Relaxed structures: NbWSe2Te2

In NbWSe2Te2, one W atom in 4 was replaced by Cr, Sb or Ta. All runs used one cell of 24 atoms, in which the atoms and the lattice relaxed.

Cr substituting for W in NbWSe2Te2 (P-6m2), 1 in 4, spin-polarized, relaxed in rev-vdW-DF2 (VASP):
{"group": "P-6m2", "cell": {"a": 6.975, "c": 13.283}, "sites": [["Cr", "1b", 0, 0, 0.5], ["Nb", "1c", "1/3", "2/3", 0], ["Nb", "3j", 0.3349, 0.1674, 0], ["Se", "2g", 0, 0, 0.1249], ["Se", "6n", 0.5, 0, 0.1258], ["Te", "2h", "1/3", "2/3", 0.3582], ["Te", "6n", 0.3253, 0.1627, 0.3656], ["W", "3k", 0.0073, 0.5037, 0.5]]}

Sb substituting for W in NbWSe2Te2 (P-6m2), 1 in 4, relaxed in rev-vdW-DF2 (VASP):
24
Lattice="7.0098 -0.1451 0 -3.6306 6.192 0 0 0 13.7487" pbc="T T T"
Nb -0.105 2.032 0.015
Nb 3.498 1.952 0.015
Nb -1.856 5.181 0.015
Nb 1.624 5.19 0.015
Se 3.366 4.037 1.632
Se -0.09 4.1 1.645
Se 5.202 0.95 1.74
Se 1.697 1.018 1.665
Te -1.813 4.726 4.48
Te 3.416 2.174 4.871
Te -0.115 2.104 5.093
Te 1.698 5.123 5.268
Sb 1.895 0.501 6.889
W 5.01 1.186 6.889
W -0.431 4.13 6.889
W 3.854 4.05 6.889
Te 1.698 5.123 8.51
Te -0.115 2.104 8.685
Te 3.416 2.174 8.907
Te -1.813 4.726 9.297
Se 5.202 0.95 12.038
Se 1.697 1.018 12.113
Se 3.366 4.037 12.146
Se -0.09 4.1 12.133

Ta substituting for W in NbWSe2Te2 (P-6m2), 1 in 4, relaxed in rev-vdW-DF2 (VASP):
{"group": "P-6m2", "cell": {"a": 7.005, "c": 13.402}, "sites": [["Nb", "1c", "1/3", "2/3", 0], ["Nb", "3j", 0.325, 0.1625, 0], ["Se", "2g", 0, 0, 0.1268], ["Se", "6n", 0.5005, 0.001, 0.1231], ["Ta", "1b", 0, 0, 0.5], ["Te", "2h", "1/3", "2/3", 0.3732], ["Te", "6n", 0.3348, 0.1674, 0.357], ["W", "3k", 0.5144, 0.0288, 0.5]]}
